Relaxed structures: HfTiO4

In HfTiO4, one Ti atom in 4 was replaced by Ga or Nb. All runs used one cell of 24 atoms, in which the atoms and the lattice relaxed.

Ga substituting for Ti in HfTiO4 (P21212), 1 in 4, spin-polarized, relaxed in r2SCAN (VASP):
24
Lattice="-4.7063 5.103 0 -4.6882 -5.0863 0 4.6973 -0.0084 5.6321" pbc="T T T"
Ti -2.349 0.004 0.426
Ga -7.046 0.013 0.485
O -3.441 -1.649 0.699
O -5.929 1.7 0.717
O -1.256 1.657 0.699
O -3.475 3.411 0.717
O -3.388 -4.26 1.997
O -5.997 -0.818 1.997
O -1.321 -0.814 1.991
O -3.376 0.822 1.991
Hf -2.339 -2.555 2.345
Hf -2.359 2.563 2.345
Hf -4.688 0.002 3.278
Hf -0.009 0.006 3.278
O -1.025 -3.371 3.628
O -3.655 -1.726 3.63
O 1.034 -1.723 3.628
O -1.042 1.734 3.63
O -1.096 -0.905 4.902
O -3.602 0.914 4.902
O 1.09 0.868 4.924
O -1.099 4.227 4.924
Ti 0.005 -2.547 5.203
Ti -0.005 2.547 5.248

Ga substituting for Ti in HfTiO4 (P21212), 1 in 4, spin-polarized, relaxed in PBEsol (Quantum ESPRESSO):
24
Lattice="-4.704 5.0867 0 -4.7063 -5.0888 0 4.7052 0.0011 5.619" pbc="T T T"
Ti -2.353 -0.001 0.407
Ga -7.058 -0.002 0.459
O -3.448 -1.649 0.694
O -1.258 1.648 0.694
O -5.928 1.689 0.711
O -3.481 3.397 0.711
O -3.399 -4.269 1.99
O -6.013 -0.821 1.99
O -1.329 -0.809 1.977
O -3.376 0.808 1.977
Hf -2.354 -2.552 2.34
Hf -2.351 2.55 2.34
Hf -4.689 0.002 3.285
Hf -0.016 -0.003 3.285
O -1.033 -3.36 3.627
O -3.672 -1.736 3.632
O 1.032 -1.728 3.627
O -1.033 1.735 3.632
O -1.09 -0.915 4.892
O -3.615 0.914 4.892
O 1.103 0.879 4.915
O -1.102 4.209 4.915
Ti -0.001 -2.544 5.2
Ti 0.001 2.544 5.236

Nb substituting for Ti in HfTiO4 (P21212), 1 in 4, spin-polarized, relaxed in r2SCAN (VASP):
24
Lattice="-4.7447 5.1268 0 -4.719 -5.1032 0 4.7318 -0.0118 5.653" pbc="T T T"
Nb -7.098 0.018 0.399
Ti -2.366 0.006 0.42
O -3.449 -1.657 0.727
O -5.994 1.685 0.728
O -1.283 1.669 0.727
O -3.482 3.453 0.728
O -3.386 -4.255 2.015
O -6.065 -0.837 2.015
O -1.306 -0.804 2.028
O -3.426 0.815 2.028
Hf -2.356 -2.494 2.371
Hf -2.376 2.505 2.371
Hf -4.776 0.012 3.291
Hf 0.044 0 3.291
O -1.038 -3.382 3.623
O 1.051 -1.733 3.623
O -3.687 -1.698 3.654
O -1.045 1.71 3.654
O -1.111 -0.9 4.921
O -3.621 0.911 4.921
O 1.101 0.881 4.945
O -1.114 4.234 4.945
Ti 0.006 -2.558 5.216
Ti -0.006 2.558 5.199

Nb substituting for Ti in HfTiO4 (P21212), 1 in 4, spin-polarized, relaxed in PBEsol (Quantum ESPRESSO):
24
Lattice="-4.7434 5.1195 0 -4.7189 -5.0969 0 4.7311 -0.0113 5.6392" pbc="T T T"
Nb -7.097 0.017 0.407
Ti -2.366 0.006 0.406
O -3.461 -1.66 0.707
O -5.993 1.674 0.722
O -1.27 1.671 0.707
O -3.482 3.456 0.722
O -3.382 -4.254 2.006
O -6.068 -0.832 2.006
O -1.309 -0.794 2.012
O -3.422 0.805 2.012
Hf -2.35 -2.49 2.361
Hf -2.381 2.502 2.361
Hf -4.773 0.013 3.29
Hf 0.041 -0.002 3.29
O -1.037 -3.368 3.626
O -3.686 -1.699 3.648
O 1.049 -1.74 3.626
O -1.045 1.71 3.648
O -1.1 -0.905 4.917
O -3.631 0.916 4.917
O 1.102 0.886 4.938
O -1.114 4.222 4.938
Ti 0.006 -2.554 5.219
Ti -0.006 2.554 5.182
